Orthorhombic MnFePt2 from first principles

The starting structure is that of NiFe (P4/mmm), with Ni replaced by Pt and half of the Fe replaced by Mn in one ordered arrangement.

Structure relaxed by PBE in the program Quantum ESPRESSO. Relaxed separately: the machine-learned potential MACE-MPA-0.

Computing times, on virtual CPUs of a shared server
Method | k-points | One run
PBE (Quantum ESPRESSO) | 9×9×7 | 2.8 min on 16 CPUs
MACE-MPA-0 | n/a | under 1 s on 1 CPU
One run is the wall time to compute the 8-atom cell from scratch, at fixed geometry with those k-points, plus any analysis of its bands, orbitals and charges, which differs between methods.

The density of states is a broadened average over interpolated bands, and can be 20% or more from the value at the Fermi level itself. The formation energy's elemental references include antiferromagnetic fcc Mn. Bulk MnFePt2 was computed with one antiparallel order, which can lower its symmetry. At its relaxed geometry under PBE, the parallel order ends about 190 meV per magnetic atom higher, and no other order was tried.

The crystal is orthorhombic (Pmmm). Its 8-atom cell in fractional coordinates:
a, b, c = 4.622, 4.622, 5.548 Å; α, β, γ = 90°, 90°, 106.13°
Mn 0 0 0
Mn 0.5 0.5 0
Fe 0 0 0.5
Fe 0.5 0.5 0.5
Pt 0.5 0 0.7474
Pt 0.5 0 0.2526
Pt 0 0.5 0.7474
Pt 0 0.5 0.2526

At 0 K, MACE-MPA-0 finds no imaginary vibration in a supercell of 64 atoms.

Property | PBE | MACE-MPA-0
Formation energy (eV/atom) | −0.367 | −0.293
Volume per atom (Å³) | 14.23 | 14.43
Bulk modulus (GPa) | n/a | 193
Density of states within 0.4 eV of E_F (states/eV per atom) | 0.64 | n/a

It has no band gap in PBE, and the states at the Fermi level are mainly Fe d and Pt d.

A sample of this composition has been made, with a cell that fits P4/mmm (Gasnikova et al., 1982).